Relaxed structures: Ag3Cu5

In Ag3Cu5, one Ag atom in 12 (site 2 of 3) was replaced by Ni or Pd. All runs used one cell of 32 atoms, in which the atoms and the lattice relaxed.

Ag3Cu5 (P4mm), relaxed in r2SCAN:
{"group": "P4mm", "cell": {"a": 2.787, "c": 14.068}, "sites": [["Ag", "1a", 0, 0, 0.2372], ["Ag", "1b", 0.5, 0.5, 0.3915], ["Ag", "1b", 0.5, 0.5, 0.6538], ["Cu", "1a", 0, 0, 0.5226], ["Cu", "1a", 0, 0, 0.7858], ["Cu", "1a", 0, 0, 0.9988], ["Cu", "1b", 0.5, 0.5, 0.1053], ["Cu", "1b", 0.5, 0.5, 0.8925]]}

Ag3Cu5 (P4mm), relaxed in PBEsol:
{"group": "P4mm", "cell": {"a": 2.76, "c": 14.037}, "sites": [["Ag", "1a", 0, 0, 0.2388], ["Ag", "1b", 0.5, 0.5, 0.3911], ["Ag", "1b", 0.5, 0.5, 0.6525], ["Cu", "1a", 0, 0, 0.5217], ["Cu", "1a", 0, 0, 0.784], ["Cu", "1a", 0, 0, 0.9997], ["Cu", "1b", 0.5, 0.5, 0.1077], ["Cu", "1b", 0.5, 0.5, 0.8921]]}

Ni substituting for Ag (site 2 of 3) in Ag3Cu5 (P4mm), 1 in 12, relaxed in r2SCAN:
{"group": "I4mm", "cell": {"a": 5.573, "c": 27.702}, "sites": [["Ag", "2a", 0, 0, 0.0483], ["Ag", "2a", 0, 0, 0.5558], ["Ag", "2a", 0, 0, 0.9235], ["Ag", "4b", 0, 0.5, 0.0523], ["Ag", "4b", 0, 0.5, 0.4228], ["Ag", "8c", 0.2478, 0.2478, 0.1308], ["Cu", "2a", 0, 0, 0.1994], ["Cu", "2a", 0, 0, 0.3021], ["Cu", "2a", 0, 0, 0.6958], ["Cu", "2a", 0, 0, 0.8093], ["Cu", "4b", 0, 0.5, 0.1978], ["Cu", "4b", 0, 0.5, 0.3056], ["Cu", "8c", 0.2341, 0.2341, 0.4856], ["Cu", "8c", 0.2378, 0.2378, 0.3597], ["Cu", "8c", 0.2434, 0.2434, 0.7518], ["Ni", "2a", 0, 0, 0.4221]]}

Ni substituting for Ag (site 2 of 3) in Ag3Cu5 (P4mm), 1 in 12, relaxed in PBEsol:
{"group": "I4mm", "cell": {"a": 5.489, "c": 27.953}, "sites": [["Ag", "2a", 0, 0, 0.05], ["Ag", "2a", 0, 0, 0.5554], ["Ag", "2a", 0, 0, 0.9238], ["Ag", "4b", 0, 0.5, 0.0528], ["Ag", "4b", 0, 0.5, 0.4236], ["Ag", "8c", 0.2484, 0.2484, 0.1299], ["Cu", "2a", 0, 0, 0.1977], ["Cu", "2a", 0, 0, 0.3026], ["Cu", "2a", 0, 0, 0.6948], ["Cu", "2a", 0, 0, 0.8087], ["Cu", "4b", 0, 0.5, 0.1963], ["Cu", "4b", 0, 0.5, 0.3057], ["Cu", "8c", 0.2374, 0.2374, 0.4865], ["Cu", "8c", 0.239, 0.239, 0.3605], ["Cu", "8c", 0.2445, 0.2445, 0.7511], ["Ni", "2a", 0, 0, 0.4234]]}

Pd substituting for Ag (site 2 of 3) in Ag3Cu5 (P4mm), 1 in 12, relaxed in r2SCAN:
{"group": "I4mm", "cell": {"a": 5.59, "c": 27.818}, "sites": [["Ag", "2a", 0, 0, 0.0517], ["Ag", "2a", 0, 0, 0.555], ["Ag", "2a", 0, 0, 0.9236], ["Ag", "4b", 0, 0.5, 0.0536], ["Ag", "4b", 0, 0.5, 0.4229], ["Ag", "8c", 0.2491, 0.2491, 0.1313], ["Cu", "2a", 0, 0, 0.1981], ["Cu", "2a", 0, 0, 0.3036], ["Cu", "2a", 0, 0, 0.6971], ["Cu", "2a", 0, 0, 0.8054], ["Cu", "4b", 0, 0.5, 0.1977], ["Cu", "4b", 0, 0.5, 0.3044], ["Cu", "8c", 0.2432, 0.2432, 0.4875], ["Cu", "8c", 0.2471, 0.2471, 0.3578], ["Cu", "8c", 0.2483, 0.2483, 0.7511], ["Pd", "2a", 0, 0, 0.4221]]}

Pd substituting for Ag (site 2 of 3) in Ag3Cu5 (P4mm), 1 in 12, relaxed in PBEsol:
{"group": "I4mm", "cell": {"a": 5.499, "c": 28.128}, "sites": [["Ag", "2a", 0, 0, 0.0527], ["Ag", "2a", 0, 0, 0.5549], ["Ag", "2a", 0, 0, 0.9238], ["Ag", "4b", 0, 0.5, 0.054], ["Ag", "4b", 0, 0.5, 0.4236], ["Ag", "8c", 0.2493, 0.2493, 0.1303], ["Cu", "2a", 0, 0, 0.1966], ["Cu", "2a", 0, 0, 0.3035], ["Cu", "2a", 0, 0, 0.6956], ["Cu", "2a", 0, 0, 0.8056], ["Cu", "4b", 0, 0.5, 0.1962], ["Cu", "4b", 0, 0.5, 0.3045], ["Cu", "8c", 0.2454, 0.2454, 0.4883], ["Cu", "8c", 0.2464, 0.2464, 0.3588], ["Cu", "8c", 0.248, 0.248, 0.7505], ["Pd", "2a", 0, 0, 0.4236]]}
